Relaxed structures: Zr5NbCN5

One point defect at a time was put into Zr5NbCN5: N vacancy (next to 1 Nb and 5 Zr); Zr vacancy (next to 1 C and 5 N); Nb-on-Zr antisite (next to 1 C and 5 N). The perfect cell has 48 atoms. Its lattice was held, and the atoms relaxed.

Zr5NbCN5 (P4/mmm), relaxed in r2SCAN:
{"group": "P4/mmm", "cell": {"a": 3.234, "c": 13.781}, "sites": [["C", "1d", 0.5, 0.5, 0.5], ["N", "1a", 0, 0, 0], ["N", "2g", 0, 0, 0.3278], ["N", "2h", 0.5, 0.5, 0.166], ["Nb", "1c", 0.5, 0.5, 0], ["Zr", "1b", 0, 0, 0.5], ["Zr", "2g", 0, 0, 0.159], ["Zr", "2h", 0.5, 0.5, 0.3342]]}

Zr5NbCN5 (P4/mmm), relaxed in PBEsol:
{"group": "P4/mmm", "cell": {"a": 3.211, "c": 13.659}, "sites": [["C", "1d", 0.5, 0.5, 0.5], ["N", "1a", 0, 0, 0], ["N", "2g", 0, 0, 0.3287], ["N", "2h", 0.5, 0.5, 0.1652], ["Nb", "1c", 0.5, 0.5, 0], ["Zr", "1b", 0, 0, 0.5], ["Zr", "2g", 0, 0, 0.1603], ["Zr", "2h", 0.5, 0.5, 0.3334]]}

Zr5NbCN5 (P4/mmm), relaxed in r2SCAN+D3(BJ):
{"group": "P4/mmm", "cell": {"a": 3.223, "c": 13.73}, "sites": [["C", "1d", 0.5, 0.5, 0.5], ["N", "1a", 0, 0, 0], ["N", "2g", 0, 0, 0.3279], ["N", "2h", 0.5, 0.5, 0.166], ["Nb", "1c", 0.5, 0.5, 0], ["Zr", "1b", 0, 0, 0.5], ["Zr", "2g", 0, 0, 0.1592], ["Zr", "2h", 0.5, 0.5, 0.3341]]}

A neutral N vacancy (next to 1 Nb and 5 Zr) in Zr5NbCN5 (P4/mmm), 48-atom cell, relaxed in r2SCAN:
{"group": "I4mm", "cell": {"a": 6.469, "c": 27.563}, "sites": [["C", "2a", 0, 0, 0.0003], ["C", "2a", 0, 0, 0.5], ["C", "4b", 0, 0.5, 0.4998], ["N", "2a", 0, 0, 0.1671], ["N", "2a", 0, 0, 0.6673], ["N", "2a", 0, 0, 0.8315], ["N", "4b", 0, 0.5, 0.1671], ["N", "4b", 0, 0.5, 0.3327], ["N", "8c", 0.2491, 0.2491, 0.7503], ["N", "8c", 0.2497, 0.2497, 0.9144], ["N", "8c", 0.2499, 0.2499, 0.086], ["Nb", "2a", 0, 0, 0.2492], ["Nb", "2a", 0, 0, 0.7499], ["Nb", "4b", 0, 0.5, 0.2503], ["Zr", "2a", 0, 0, 0.0828], ["Zr", "2a", 0, 0, 0.4184], ["Zr", "2a", 0, 0, 0.5828], ["Zr", "2a", 0, 0, 0.9168], ["Zr", "4b", 0, 0.5, 0.083], ["Zr", "4b", 0, 0.5, 0.4163], ["Zr", "8c", 0.2467, 0.2467, 0.8298], ["Zr", "8c", 0.2493, 0.2493, 0.1706], ["Zr", "8c", 0.25, 0.25, 0.9996]]}

A neutral N vacancy (next to 1 Nb and 5 Zr) in Zr5NbCN5 (P4/mmm), 48-atom cell, relaxed in PBEsol:
{"group": "I4mm", "cell": {"a": 6.422, "c": 27.317}, "sites": [["C", "2a", 0, 0, 0.0003], ["C", "2a", 0, 0, 0.5], ["C", "4b", 0, 0.5, 0.4999], ["N", "2a", 0, 0, 0.167], ["N", "2a", 0, 0, 0.6676], ["N", "2a", 0, 0, 0.8316], ["N", "4b", 0, 0.5, 0.1675], ["N", "4b", 0, 0.5, 0.3324], ["N", "8c", 0.2499, 0.2499, 0.4147], ["N", "8c", 0.2499, 0.2499, 0.7503], ["N", "8c", 0.25, 0.25, 0.5856], ["Nb", "2a", 0, 0, 0.248], ["Nb", "2a", 0, 0, 0.7497], ["Nb", "4b", 0, 0.5, 0.2504], ["Zr", "2a", 0, 0, 0.0833], ["Zr", "2a", 0, 0, 0.4183], ["Zr", "2a", 0, 0, 0.5832], ["Zr", "2a", 0, 0, 0.9166], ["Zr", "4b", 0, 0.5, 0.0833], ["Zr", "4b", 0, 0.5, 0.416], ["Zr", "8c", 0.2456, 0.2456, 0.8303], ["Zr", "8c", 0.2494, 0.2494, 0.17], ["Zr", "8c", 0.2499, 0.2499, 0.9997]]}

A neutral N vacancy (next to 1 Nb and 5 Zr) in Zr5NbCN5 (P4/mmm), 48-atom cell, relaxed in r2SCAN+D3(BJ):
{"group": "I4mm", "cell": {"a": 6.447, "c": 27.46}, "sites": [["C", "2a", 0, 0, 0.0003], ["C", "2a", 0, 0, 0.5], ["C", "4b", 0, 0.5, 0.4998], ["N", "2a", 0, 0, 0.1671], ["N", "2a", 0, 0, 0.6673], ["N", "2a", 0, 0, 0.8315], ["N", "4b", 0, 0.5, 0.1671], ["N", "4b", 0, 0.5, 0.3327], ["N", "8c", 0.249, 0.249, 0.7503], ["N", "8c", 0.2497, 0.2497, 0.9145], ["N", "8c", 0.2499, 0.2499, 0.086], ["Nb", "2a", 0, 0, 0.2494], ["Nb", "2a", 0, 0, 0.7499], ["Nb", "4b", 0, 0.5, 0.2503], ["Zr", "2a", 0, 0, 0.0829], ["Zr", "2a", 0, 0, 0.4182], ["Zr", "2a", 0, 0, 0.5829], ["Zr", "2a", 0, 0, 0.9167], ["Zr", "4b", 0, 0.5, 0.0831], ["Zr", "4b", 0, 0.5, 0.4163], ["Zr", "8c", 0.2471, 0.2471, 0.8299], ["Zr", "8c", 0.2494, 0.2494, 0.1705], ["Zr", "8c", 0.25, 0.25, 0.9996]]}

A neutral Zr vacancy (next to 1 C and 5 N) in Zr5NbCN5 (P4/mmm), 48-atom cell, relaxed in r2SCAN:
{"group": "I4mm", "cell": {"a": 6.469, "c": 27.563}, "sites": [["C", "2a", 0, 0, 0.5045], ["C", "2a", 0, 0, 0.9998], ["C", "4b", 0, 0.5, 0.4991], ["N", "2a", 0, 0, 0.1656], ["N", "2a", 0, 0, 0.3282], ["N", "2a", 0, 0, 0.6675], ["N", "2a", 0, 0, 0.8323], ["N", "4b", 0, 0.5, 0.1671], ["N", "4b", 0, 0.5, 0.3326], ["N", "8c", 0.2397, 0.2397, 0.9138], ["N", "8c", 0.2495, 0.2495, 0.0853], ["N", "8c", 0.2498, 0.2498, 0.2519], ["Nb", "2a", 0, 0, 0.2476], ["Nb", "2a", 0, 0, 0.7489], ["Nb", "4b", 0, 0.5, 0.2498], ["Zr", "2a", 0, 0, 0.0833], ["Zr", "2a", 0, 0, 0.5846], ["Zr", "2a", 0, 0, 0.9163], ["Zr", "4b", 0, 0.5, 0.0824], ["Zr", "4b", 0, 0.5, 0.4164], ["Zr", "8c", 0.2453, 0.2453, 0.333], ["Zr", "8c", 0.2464, 0.2464, 0.4975], ["Zr", "8c", 0.2496, 0.2496, 0.171]]}

A neutral Zr vacancy (next to 1 C and 5 N) in Zr5NbCN5 (P4/mmm), 48-atom cell, relaxed in PBEsol:
{"group": "I4mm", "cell": {"a": 6.422, "c": 27.317}, "sites": [["C", "2a", 0, 0, 0.5038], ["C", "2a", 0, 0, 0.9998], ["C", "4b", 0, 0.5, 0.4992], ["N", "2a", 0, 0, 0.1661], ["N", "2a", 0, 0, 0.3283], ["N", "2a", 0, 0, 0.6679], ["N", "2a", 0, 0, 0.8323], ["N", "4b", 0, 0.5, 0.1674], ["N", "4b", 0, 0.5, 0.3324], ["N", "8c", 0.241, 0.241, 0.914], ["N", "8c", 0.2496, 0.2496, 0.2516], ["N", "8c", 0.2497, 0.2497, 0.0851], ["Nb", "2a", 0, 0, 0.248], ["Nb", "2a", 0, 0, 0.7494], ["Nb", "4b", 0, 0.5, 0.2499], ["Zr", "2a", 0, 0, 0.0834], ["Zr", "2a", 0, 0, 0.5847], ["Zr", "2a", 0, 0, 0.9162], ["Zr", "4b", 0, 0.5, 0.0828], ["Zr", "4b", 0, 0.5, 0.4162], ["Zr", "8c", 0.2459, 0.2459, 0.3332], ["Zr", "8c", 0.2469, 0.2469, 0.4977], ["Zr", "8c", 0.2497, 0.2497, 0.1703]]}

A neutral Zr vacancy (next to 1 C and 5 N) in Zr5NbCN5 (P4/mmm), 48-atom cell, relaxed in r2SCAN+D3(BJ):
{"group": "I4mm", "cell": {"a": 6.447, "c": 27.46}, "sites": [["C", "2a", 0, 0, 0.5043], ["C", "2a", 0, 0, 0.9998], ["C", "4b", 0, 0.5, 0.4991], ["N", "2a", 0, 0, 0.1655], ["N", "2a", 0, 0, 0.3284], ["N", "2a", 0, 0, 0.6675], ["N", "2a", 0, 0, 0.8324], ["N", "4b", 0, 0.5, 0.167], ["N", "4b", 0, 0.5, 0.3326], ["N", "8c", 0.2401, 0.2401, 0.9138], ["N", "8c", 0.2495, 0.2495, 0.0852], ["N", "8c", 0.2498, 0.2498, 0.2519], ["Nb", "2a", 0, 0, 0.2476], ["Nb", "2a", 0, 0, 0.749], ["Nb", "4b", 0, 0.5, 0.2498], ["Zr", "2a", 0, 0, 0.0833], ["Zr", "2a", 0, 0, 0.5846], ["Zr", "2a", 0, 0, 0.9163], ["Zr", "4b", 0, 0.5, 0.0824], ["Zr", "4b", 0, 0.5, 0.4163], ["Zr", "8c", 0.2452, 0.2452, 0.3331], ["Zr", "8c", 0.2464, 0.2464, 0.4975], ["Zr", "8c", 0.2496, 0.2496, 0.1709]]}

A neutral Nb-on-Zr antisite (next to 1 C and 5 N) in Zr5NbCN5 (P4/mmm), 48-atom cell, relaxed in r2SCAN:
{"group": "I4mm", "cell": {"a": 6.469, "c": 27.563}, "sites": [["C", "2a", 0, 0, 0.0001], ["C", "2a", 0, 0, 0.499], ["C", "4b", 0, 0.5, 0.4997], ["N", "2a", 0, 0, 0.1669], ["N", "2a", 0, 0, 0.3339], ["N", "2a", 0, 0, 0.6666], ["N", "2a", 0, 0, 0.8331], ["N", "4b", 0, 0.5, 0.167], ["N", "4b", 0, 0.5, 0.3331], ["N", "8c", 0.2493, 0.2493, 0.4142], ["N", "8c", 0.2497, 0.2497, 0.0859], ["N", "8c", 0.2499, 0.2499, 0.7502], ["Nb", "2a", 0, 0, 0.2498], ["Nb", "2a", 0, 0, 0.4199], ["Nb", "2a", 0, 0, 0.7502], ["Nb", "4b", 0, 0.5, 0.2501], ["Zr", "2a", 0, 0, 0.0828], ["Zr", "2a", 0, 0, 0.5817], ["Zr", "2a", 0, 0, 0.9169], ["Zr", "4b", 0, 0.5, 0.0827], ["Zr", "4b", 0, 0.5, 0.4171], ["Zr", "8c", 0.2487, 0.2487, 0.3297], ["Zr", "8c", 0.2495, 0.2495, 0.4993], ["Zr", "8c", 0.2498, 0.2498, 0.6706]]}

A neutral Nb-on-Zr antisite (next to 1 C and 5 N) in Zr5NbCN5 (P4/mmm), 48-atom cell, relaxed in PBEsol:
{"group": "I4mm", "cell": {"a": 6.422, "c": 27.317}, "sites": [["C", "2a", 0, 0, 0.0001], ["C", "2a", 0, 0, 0.4987], ["C", "4b", 0, 0.5, 0.4997], ["N", "2a", 0, 0, 0.1674], ["N", "2a", 0, 0, 0.3337], ["N", "2a", 0, 0, 0.6669], ["N", "2a", 0, 0, 0.8326], ["N", "4b", 0, 0.5, 0.1674], ["N", "4b", 0, 0.5, 0.3327], ["N", "8c", 0.2484, 0.2484, 0.4146], ["N", "8c", 0.2499, 0.2499, 0.0855], ["N", "8c", 0.2499, 0.2499, 0.7502], ["Nb", "2a", 0, 0, 0.2499], ["Nb", "2a", 0, 0, 0.419], ["Nb", "2a", 0, 0, 0.7502], ["Nb", "4b", 0, 0.5, 0.2501], ["Zr", "2a", 0, 0, 0.0832], ["Zr", "2a", 0, 0, 0.5822], ["Zr", "2a", 0, 0, 0.9167], ["Zr", "4b", 0, 0.5, 0.0831], ["Zr", "4b", 0, 0.5, 0.4167], ["Zr", "8c", 0.2489, 0.2489, 0.3303], ["Zr", "8c", 0.2497, 0.2497, 0.4994], ["Zr", "8c", 0.2498, 0.2498, 0.67]]}

A neutral Nb-on-Zr antisite (next to 1 C and 5 N) in Zr5NbCN5 (P4/mmm), 48-atom cell, relaxed in r2SCAN+D3(BJ):
{"group": "I4mm", "cell": {"a": 6.447, "c": 27.46}, "sites": [["C", "2a", 0, 0, 0.0001], ["C", "2a", 0, 0, 0.499], ["C", "4b", 0, 0.5, 0.4997], ["N", "2a", 0, 0, 0.1669], ["N", "2a", 0, 0, 0.334], ["N", "2a", 0, 0, 0.6666], ["N", "2a", 0, 0, 0.8331], ["N", "4b", 0, 0.5, 0.167], ["N", "4b", 0, 0.5, 0.3331], ["N", "8c", 0.2492, 0.2492, 0.4142], ["N", "8c", 0.2498, 0.2498, 0.0859], ["N", "8c", 0.2499, 0.2499, 0.7502], ["Nb", "2a", 0, 0, 0.2498], ["Nb", "2a", 0, 0, 0.4197], ["Nb", "2a", 0, 0, 0.7502], ["Nb", "4b", 0, 0.5, 0.2501], ["Zr", "2a", 0, 0, 0.0828], ["Zr", "2a", 0, 0, 0.5818], ["Zr", "2a", 0, 0, 0.9169], ["Zr", "4b", 0, 0.5, 0.0828], ["Zr", "4b", 0, 0.5, 0.417], ["Zr", "8c", 0.2487, 0.2487, 0.3298], ["Zr", "8c", 0.2495, 0.2495, 0.4993], ["Zr", "8c", 0.2498, 0.2498, 0.6705]]}
